Relaxed structures: Sn2Sb2Se5

A uniaxial stress strained Sn2Sb2Se5 along [100]. Positive strain is tensile. Indices refer to the conventional cell of the ordered crystal (Cm). The atoms and the rest of the lattice relaxed, so that the only stress is the imposed one.

Sn2Sb2Se5 (Cm), relaxed in r2SCAN (VASP):
{"group": "Cm", "cell": {"a": 13.217, "b": 5.865, "c": 9.381, "beta": 134.5}, "sites": [["Sb", "2a", 0.1166, 0, 0.428], ["Sb", "2a", 0.4061, 0.5, 0.5921], ["Se", "2a", 0.0047, 0, 0.9976], ["Se", "2a", 0.1099, 0.5, 0.4055], ["Se", "2a", 0.1891, 0, 0.7735], ["Se", "2a", 0.3034, 0.5, 0.219], ["Se", "2a", 0.3849, 0, 0.5796], ["Sn", "2a", 0.0029, 0.5, 0.0207], ["Sn", "2a", 0.2824, 0, 0.1839]]}

Sn2Sb2Se5 (Cm), relaxed in LDA (CP2K):
{"group": "Cm", "cell": {"a": 12.925, "b": 5.788, "c": 9.133, "beta": 134.86}, "sites": [["Sb", "2a", 0.1911, 0.5, 0.5794], ["Sb", "2a", 0.3108, 0, 0.4084], ["Se", "2a", 0.0031, 0, 0.0025], ["Se", "2a", 0.0937, 0.5, 0.7899], ["Se", "2a", 0.2023, 0, 0.5937], ["Se", "2a", 0.3036, 0.5, 0.4109], ["Se", "2a", 0.4089, 0, 0.2114], ["Sn", "2a", 0.0997, 0, 0.8152], ["Sn", "2a", 0.4867, 0, 0.9886]]}

Sn2Sb2Se5 (Cm), -1% uniaxial strain along [100], relaxed in r2SCAN (VASP):
{"group": "Cm", "cell": {"a": 13.086, "b": 5.867, "c": 9.32, "beta": 133.88}, "sites": [["Sb", "2a", 0.117, 0, 0.4268], ["Sb", "2a", 0.4066, 0.5, 0.593], ["Se", "2a", 0.004, 0, 0.9991], ["Se", "2a", 0.1079, 0.5, 0.4051], ["Se", "2a", 0.1879, 0, 0.7728], ["Se", "2a", 0.3035, 0.5, 0.219], ["Se", "2a", 0.3859, 0, 0.5795], ["Sn", "2a", 0.0044, 0.5, 0.0223], ["Sn", "2a", 0.2828, 0, 0.1824]]}

Sn2Sb2Se5 (Cm), -1% uniaxial strain along [100], relaxed in PBE (VASP):
{"group": "Cm", "cell": {"a": 13.175, "b": 5.91, "c": 9.379, "beta": 133.93}, "sites": [["Sb", "2a", 0.1156, 0, 0.4238], ["Sb", "2a", 0.406, 0.5, 0.5932], ["Se", "2a", 0.0042, 0, 0.0008], ["Se", "2a", 0.1077, 0.5, 0.4047], ["Se", "2a", 0.1881, 0, 0.7738], ["Se", "2a", 0.3057, 0.5, 0.2212], ["Se", "2a", 0.3864, 0, 0.5816], ["Sn", "2a", 0.0024, 0.5, 0.0185], ["Sn", "2a", 0.2839, 0, 0.1823]]}

Sn2Sb2Se5 (Cm), -1% uniaxial strain along [100], relaxed in LDA (CP2K):
{"group": "Cm", "cell": {"a": 12.794, "b": 5.792, "c": 9.104, "beta": 134.47}, "sites": [["Sb", "2a", 0.1127, 0, 0.421], ["Sb", "2a", 0.4018, 0.5, 0.5913], ["Se", "2a", 0.1079, 0.5, 0.4067], ["Se", "2a", 0.1973, 0, 0.7891], ["Se", "2a", 0.304, 0.5, 0.2097], ["Se", "2a", 0.3945, 0, 0.5897], ["Se", "2a", 0.4991, 0.5, 0.9978], ["Sn", "2a", 0.284, 0, 0.183], ["Sn", "2a", 0.4988, 0, 0.0117]]}

Sn2Sb2Se5 (Cm), -2% uniaxial strain along [100], relaxed in r2SCAN (VASP):
{"group": "Cm", "cell": {"a": 12.954, "b": 5.87, "c": 9.263, "beta": 133.29}, "sites": [["Sb", "2a", 0.1173, 0, 0.426], ["Sb", "2a", 0.4064, 0.5, 0.5934], ["Se", "2a", 0.0031, 0, 0.0003], ["Se", "2a", 0.1066, 0.5, 0.4048], ["Se", "2a", 0.1875, 0, 0.7727], ["Se", "2a", 0.3039, 0.5, 0.2193], ["Se", "2a", 0.3872, 0, 0.5795], ["Sn", "2a", 0.005, 0.5, 0.0227], ["Sn", "2a", 0.283, 0, 0.1812]]}

Sn2Sb2Se5 (Cm), -2% uniaxial strain along [100], relaxed in PBE (VASP):
{"group": "Cm", "cell": {"a": 13.042, "b": 5.913, "c": 9.323, "beta": 133.35}, "sites": [["Sb", "2a", 0.116, 0, 0.4233], ["Sb", "2a", 0.4056, 0.5, 0.5934], ["Se", "2a", 0.0031, 0, 0.0018], ["Se", "2a", 0.1065, 0.5, 0.4046], ["Se", "2a", 0.1879, 0, 0.7739], ["Se", "2a", 0.3061, 0.5, 0.2215], ["Se", "2a", 0.3879, 0, 0.5818], ["Sn", "2a", 0.0029, 0.5, 0.0187], ["Sn", "2a", 0.2839, 0, 0.1811]]}

Sn2Sb2Se5 (Cm), -2% uniaxial strain along [100], relaxed in LDA (CP2K):
{"group": "Cm", "cell": {"a": 12.664, "b": 5.796, "c": 9.046, "beta": 133.87}, "sites": [["Sb", "2a", 0.1135, 0, 0.4212], ["Sb", "2a", 0.4015, 0.5, 0.5916], ["Se", "2a", 0.1067, 0.5, 0.4064], ["Se", "2a", 0.197, 0, 0.7892], ["Se", "2a", 0.3044, 0.5, 0.2096], ["Se", "2a", 0.396, 0, 0.5899], ["Se", "2a", 0.4976, 0.5, 0.9981], ["Sn", "2a", 0.2837, 0, 0.182], ["Sn", "2a", 0.4996, 0, 0.012]]}

Sn2Sb2Se5 (Cm), -3% uniaxial strain along [100], relaxed in r2SCAN (VASP):
{"group": "Cm", "cell": {"a": 12.822, "b": 5.871, "c": 9.206, "beta": 132.68}, "sites": [["Sb", "2a", 0.1175, 0, 0.4255], ["Sb", "2a", 0.4061, 0.5, 0.594], ["Se", "2a", 0.002, 0, 0.001], ["Se", "2a", 0.1054, 0.5, 0.4045], ["Se", "2a", 0.1873, 0, 0.7729], ["Se", "2a", 0.3044, 0.5, 0.2196], ["Se", "2a", 0.3883, 0, 0.5792], ["Sn", "2a", 0.0057, 0.5, 0.023], ["Sn", "2a", 0.2832, 0, 0.1803]]}

Sn2Sb2Se5 (Cm), -3% uniaxial strain along [100], relaxed in PBE (VASP):
{"group": "Cm", "cell": {"a": 12.909, "b": 5.915, "c": 9.267, "beta": 132.75}, "sites": [["Sb", "2a", 0.1164, 0, 0.4229], ["Sb", "2a", 0.4051, 0.5, 0.5936], ["Se", "2a", 0.002, 0, 0.0026], ["Se", "2a", 0.1055, 0.5, 0.4045], ["Se", "2a", 0.1878, 0, 0.774], ["Se", "2a", 0.3066, 0.5, 0.2218], ["Se", "2a", 0.3894, 0, 0.5818], ["Sn", "2a", 0.0034, 0.5, 0.0188], ["Sn", "2a", 0.2839, 0, 0.1799]]}

Sn2Sb2Se5 (Cm), -3% uniaxial strain along [100], relaxed in LDA (CP2K):
{"group": "Cm", "cell": {"a": 12.535, "b": 5.797, "c": 8.994, "beta": 133.26}, "sites": [["Sb", "2a", 0.1141, 0, 0.4217], ["Sb", "2a", 0.4011, 0.5, 0.5923], ["Se", "2a", 0.1057, 0.5, 0.406], ["Se", "2a", 0.197, 0, 0.7894], ["Se", "2a", 0.305, 0.5, 0.2097], ["Se", "2a", 0.3976, 0, 0.5902], ["Se", "2a", 0.496, 0.5, 0.9977], ["Sn", "2a", 0.0002, 0.5, 0.0119], ["Sn", "2a", 0.2833, 0, 0.1813]]}

Sn2Sb2Se5 (Cm), -3% uniaxial strain along [100], other dimensions held, relaxed in r2SCAN (VASP):
{"group": "Cm", "cell": {"a": 12.822, "b": 5.866, "c": 9.245, "beta": 133.62}, "sites": [["Sb", "2a", 0.1156, 0, 0.4275], ["Sb", "2a", 0.4017, 0.5, 0.5917], ["Se", "2a", 0.1081, 0.5, 0.4049], ["Se", "2a", 0.1934, 0, 0.7793], ["Se", "2a", 0.307, 0.5, 0.2194], ["Se", "2a", 0.3932, 0, 0.5846], ["Se", "2a", 0.4985, 0.5, 0.9962], ["Sn", "2a", 0.2826, 0, 0.1829], ["Sn", "2a", 0.4998, 0, 0.0135]]}

Sn2Sb2Se5 (Cm), -3% uniaxial strain along [100], other dimensions held, relaxed in PBE (VASP):
{"group": "Cm", "cell": {"a": 12.909, "b": 5.907, "c": 9.302, "beta": 133.63}, "sites": [["Sb", "2a", 0.1153, 0, 0.4239], ["Sb", "2a", 0.4026, 0.5, 0.5922], ["Se", "2a", 0.1073, 0.5, 0.405], ["Se", "2a", 0.1919, 0, 0.7785], ["Se", "2a", 0.3078, 0.5, 0.2211], ["Se", "2a", 0.3935, 0, 0.5861], ["Se", "2a", 0.4988, 0.5, 0.999], ["Sn", "2a", 0.2833, 0, 0.1815], ["Sn", "2a", 0.4995, 0, 0.0127]]}

Sn2Sb2Se5 (Cm), -3% uniaxial strain along [100], other dimensions held, relaxed in LDA (CP2K):
{"group": "Cm", "cell": {"a": 12.535, "b": 5.789, "c": 8.997, "beta": 134.0}, "sites": [["Sb", "2a", 0.1932, 0.5, 0.5792], ["Sb", "2a", 0.3089, 0, 0.4077], ["Se", "2a", 0.0963, 0.5, 0.7922], ["Se", "2a", 0.1993, 0, 0.5937], ["Se", "2a", 0.3076, 0.5, 0.4064], ["Se", "2a", 0.4072, 0, 0.2091], ["Se", "2a", 0.4976, 0.5, 0.0046], ["Sn", "2a", 0.1014, 0, 0.8183], ["Sn", "2a", 0.4884, 0, 0.9888]]}
